Relaxed structures: SrTe

In SrTe, every Te atom was replaced by S or Se. Each began in the structure of SrTe, and the atoms and the lattice relaxed within its symmetry.

SrTe (P63/mmc), relaxed in vdW-DF3-opt1 (Quantum ESPRESSO):
{"group": "P6_3/mmc", "cell": {"a": 4.592, "c": 8.005}, "sites": [["Sr", "2a", 0, 0, 0], ["Te", "2c", "1/3", "2/3", 0.25]]}

SrTe (P63/mmc), relaxed in vdW-DF-cx (SIESTA):
{"group": "P6_3/mmc", "cell": {"a": 4.611, "c": 8.057}, "sites": [["Sr", "2a", 0, 0, 0], ["Te", "2c", "1/3", "2/3", 0.25]]}

SrS (P63/mmc), relaxed in r2SCAN (VASP):
{"group": "P6_3/mmc", "cell": {"a": 4.191, "c": 7.348}, "sites": [["S", "2c", "1/3", "2/3", 0.25], ["Sr", "2a", 0, 0, 0]]}

SrS (P63/mmc), relaxed in PBEsol (VASP):
{"group": "P6_3/mmc", "cell": {"a": 4.141, "c": 7.279}, "sites": [["S", "2c", "1/3", "2/3", 0.25], ["Sr", "2a", 0, 0, 0]]}

SrS (P63/mmc), relaxed in vdW-DF3-opt1 (Quantum ESPRESSO):
{"group": "P6_3/mmc", "cell": {"a": 4.141, "c": 7.275}, "sites": [["S", "2c", "1/3", "2/3", 0.25], ["Sr", "2a", 0, 0, 0]]}

SrS (P63/mmc), relaxed in vdW-DF-cx (SIESTA):
{"group": "P6_3/mmc", "cell": {"a": 4.16, "c": 7.338}, "sites": [["S", "2c", "1/3", "2/3", 0.25], ["Sr", "2a", 0, 0, 0]]}

SrSe (P63/mmc), relaxed in r2SCAN (VASP):
{"group": "P6_3/mmc", "cell": {"a": 4.356, "c": 7.623}, "sites": [["Se", "2c", "1/3", "2/3", 0.25], ["Sr", "2a", 0, 0, 0]]}

SrSe (P63/mmc), relaxed in PBEsol (VASP):
{"group": "P6_3/mmc", "cell": {"a": 4.303, "c": 7.553}, "sites": [["Se", "2c", "1/3", "2/3", 0.25], ["Sr", "2a", 0, 0, 0]]}

SrSe (P63/mmc), relaxed in vdW-DF3-opt1 (Quantum ESPRESSO):
{"group": "P6_3/mmc", "cell": {"a": 4.288, "c": 7.523}, "sites": [["Se", "2c", "1/3", "2/3", 0.25], ["Sr", "2a", 0, 0, 0]]}

SrSe (P63/mmc), relaxed in vdW-DF-cx (SIESTA):
{"group": "P6_3/mmc", "cell": {"a": 4.323, "c": 7.605}, "sites": [["Se", "2c", "1/3", "2/3", 0.25], ["Sr", "2a", 0, 0, 0]]}

SrSe (P63/mmc), held on the lattice of SrTe, relaxed in r2SCAN (VASP):
{"group": "P6_3/mmc", "cell": {"a": 4.665, "c": 8.114}, "sites": [["Se", "2c", "1/3", "2/3", 0.25], ["Sr", "2a", 0, 0, 0]]}

SrSe (P63/mmc), held on the lattice of SrTe, relaxed in PBEsol (VASP):
{"group": "P6_3/mmc", "cell": {"a": 4.596, "c": 8.022}, "sites": [["Se", "2c", "1/3", "2/3", 0.25], ["Sr", "2a", 0, 0, 0]]}

SrSe (P63/mmc), held on the lattice of SrTe, relaxed in vdW-DF3-opt1 (Quantum ESPRESSO):
{"group": "P6_3/mmc", "cell": {"a": 4.593, "c": 8.006}, "sites": [["Se", "2c", "1/3", "2/3", 0.25], ["Sr", "2a", 0, 0, 0]]}

SrSe (P63/mmc), held on the lattice of SrTe, relaxed in vdW-DF-cx (SIESTA):
{"group": "P6_3/mmc", "cell": {"a": 4.613, "c": 8.056}, "sites": [["Se", "2c", "1/3", "2/3", 0.25], ["Sr", "2a", 0, 0, 0]]}
